Relaxed structures: GaAs

In GaAs, one Ga atom in 18 was replaced by Mo, Pd or Bi. All runs used one cell of 36 atoms, in which the atoms and the lattice relaxed.

Mo substituting for Ga in GaAs (P63mc), 1 in 18, spin-polarized, relaxed in r2SCAN:
{"group": "R3m", "cell": {"a": 12.001, "c": 19.793}, "sites": [["As", "3a", 0, 0, 0.014], ["As", "3a", 0, 0, 0.3449], ["As", "3a", 0, 0, 0.6805], ["As", "9b", 0.2217, 0.1108, 0.5137], ["As", "9b", 0.2219, 0.111, 0.847], ["As", "9b", 0.2222, 0.4444, 0.8465], ["As", "18c", 0.0003, 0.3339, 0.0136], ["Ga", "3a", 0, 0, 0.556], ["Ga", "3a", 0, 0, 0.8895], ["Ga", "9b", 0.2217, 0.4434, 0.7217], ["Ga", "9b", 0.2219, 0.1109, 0.3892], ["Ga", "9b", 0.2222, 0.4444, 0.389], ["Ga", "18c", 0.0004, 0.3327, 0.5558], ["Mo", "3a", 0, 0, 0.2201]]}

Mo substituting for Ga in GaAs (P63mc), 1 in 18, spin-polarized, relaxed in PBEsol:
{"group": "R3m", "cell": {"a": 11.98, "c": 19.746}, "sites": [["As", "3a", 0, 0, 0.0142], ["As", "3a", 0, 0, 0.3434], ["As", "3a", 0, 0, 0.6807], ["As", "9b", 0.2209, 0.1105, 0.1803], ["As", "9b", 0.2214, 0.1107, 0.5136], ["As", "9b", 0.2218, 0.1109, 0.847], ["As", "18c", 0.0002, 0.3339, 0.0137], ["Ga", "3a", 0, 0, 0.5562], ["Ga", "3a", 0, 0, 0.8898], ["Ga", "9b", 0.2215, 0.1108, 0.3889], ["Ga", "9b", 0.2217, 0.4435, 0.7219], ["Ga", "9b", 0.2222, 0.4444, 0.3891], ["Ga", "18c", 0.0003, 0.3325, 0.5558], ["Mo", "3a", 0, 0, 0.2196]]}

Mo substituting for Ga in GaAs (P63mc), 1 in 18, spin-polarized, relaxed in HSE06:
{"group": "R3m", "cell": {"a": 12.037, "c": 19.829}, "sites": [["As", "3a", 0, 0, 0.014], ["As", "3a", 0, 0, 0.345], ["As", "3a", 0, 0, 0.6806], ["As", "9b", 0.2217, 0.1109, 0.5137], ["As", "9b", 0.2218, 0.1109, 0.1801], ["As", "9b", 0.2219, 0.111, 0.847], ["As", "18c", 0.0001, 0.3337, 0.0137], ["Ga", "3a", 0, 0, 0.5559], ["Ga", "3a", 0, 0, 0.8894], ["Ga", "9b", 0.2218, 0.4436, 0.7218], ["Ga", "9b", 0.222, 0.111, 0.3891], ["Ga", "9b", 0.2222, 0.1111, 0.7224], ["Ga", "18c", 0.0004, 0.3327, 0.5558], ["Mo", "3a", 0, 0, 0.2199]]}

Pd substituting for Ga in GaAs (P63mc), 1 in 18, spin-polarized, relaxed in r2SCAN:
{"group": "R3m", "cell": {"a": 11.973, "c": 19.794}, "sites": [["As", "3a", 0, 0, 0.0141], ["As", "3a", 0, 0, 0.3455], ["As", "3a", 0, 0, 0.6801], ["As", "9b", 0.2213, 0.1107, 0.18], ["As", "9b", 0.2217, 0.1108, 0.8466], ["As", "9b", 0.222, 0.4441, 0.1804], ["As", "18c", 0.0006, 0.3339, 0.0133], ["Ga", "3a", 0, 0, 0.5557], ["Ga", "3a", 0, 0, 0.8896], ["Ga", "9b", 0.2207, 0.1103, 0.3891], ["Ga", "9b", 0.2216, 0.4432, 0.7227], ["Ga", "9b", 0.2222, 0.4444, 0.3888], ["Ga", "18c", 0.0012, 0.3341, 0.889], ["Pd", "3a", 0, 0, 0.2216]]}

Pd substituting for Ga in GaAs (P63mc), 1 in 18, spin-polarized, relaxed in PBEsol (doubtful):
{"group": "R3m", "cell": {"a": 11.931, "c": 19.792}, "sites": [["As", "3a", 0, 0, 0.0134], ["As", "3a", 0, 0, 0.3459], ["As", "3a", 0, 0, 0.6802], ["As", "9b", 0.2168, 0.1084, 0.1791], ["As", "9b", 0.2218, 0.4437, 0.1812], ["As", "9b", 0.222, 0.111, 0.8464], ["As", "18c", 0.0016, 0.3344, 0.0132], ["Ga", "3a", 0, 0, 0.5562], ["Ga", "3a", 0, 0, 0.8891], ["Ga", "9b", 0.2198, 0.1099, 0.3903], ["Ga", "9b", 0.2215, 0.443, 0.7219], ["Ga", "9b", 0.222, 0.444, 0.3886], ["Ga", "18c", 0.0029, 0.335, 0.8889], ["Pd", "3a", 0, 0, 0.2238]]}

Bi substituting for Ga in GaAs (P63mc), 1 in 18, relaxed in r2SCAN:
{"group": "R3m", "cell": {"a": 12.086, "c": 19.986}, "sites": [["As", "3a", 0, 0, 0.0137], ["As", "3a", 0, 0, 0.3638], ["As", "3a", 0, 0, 0.6805], ["As", "9b", 0.2091, 0.4181, 0.8394], ["As", "9b", 0.2211, 0.4421, 0.1827], ["As", "9b", 0.2219, 0.4437, 0.5137], ["As", "18c", 0.0003, 0.3312, 0.3461], ["Bi", "3a", 0, 0, 0.2223], ["Ga", "3a", 0, 0, 0.5556], ["Ga", "3a", 0, 0, 0.8889], ["Ga", "9b", 0.2202, 0.4403, 0.7178], ["Ga", "9b", 0.2205, 0.4409, 0.0595], ["Ga", "9b", 0.2221, 0.4442, 0.3891], ["Ga", "18c", 0.0026, 0.3341, 0.5558]]}

Bi substituting for Ga in GaAs (P63mc), 1 in 18, relaxed in PBEsol:
{"group": "R3m", "cell": {"a": 12.075, "c": 19.926}, "sites": [["As", "3a", 0, 0, 0.014], ["As", "3a", 0, 0, 0.3629], ["As", "3a", 0, 0, 0.6804], ["As", "9b", 0.2088, 0.4177, 0.8396], ["As", "9b", 0.2213, 0.4425, 0.1823], ["As", "9b", 0.222, 0.444, 0.514], ["As", "18c", 0.0007, 0.3315, 0.3463], ["Bi", "3a", 0, 0, 0.2216], ["Ga", "3a", 0, 0, 0.5553], ["Ga", "3a", 0, 0, 0.8892], ["Ga", "9b", 0.2202, 0.4405, 0.059], ["Ga", "9b", 0.2203, 0.4406, 0.7177], ["Ga", "9b", 0.222, 0.111, 0.7227], ["Ga", "18c", 0.0025, 0.3336, 0.556]]}

Bi substituting for Ga in GaAs (P63mc), 1 in 18, relaxed in HSE06:
{"group": "R3m", "cell": {"a": 12.121, "c": 20.018}, "sites": [["As", "3a", 0, 0, 0.0137], ["As", "3a", 0, 0, 0.3636], ["As", "3a", 0, 0, 0.6804], ["As", "9b", 0.2095, 0.419, 0.8396], ["As", "9b", 0.221, 0.4421, 0.1827], ["As", "9b", 0.2219, 0.4439, 0.5138], ["As", "18c", 0.0003, 0.3312, 0.3462], ["Bi", "3a", 0, 0, 0.2223], ["Ga", "3a", 0, 0, 0.5553], ["Ga", "3a", 0, 0, 0.8889], ["Ga", "9b", 0.2202, 0.4404, 0.7178], ["Ga", "9b", 0.2205, 0.441, 0.0594], ["Ga", "9b", 0.2222, 0.4444, 0.3891], ["Ga", "18c", 0.0026, 0.3342, 0.5558]]}
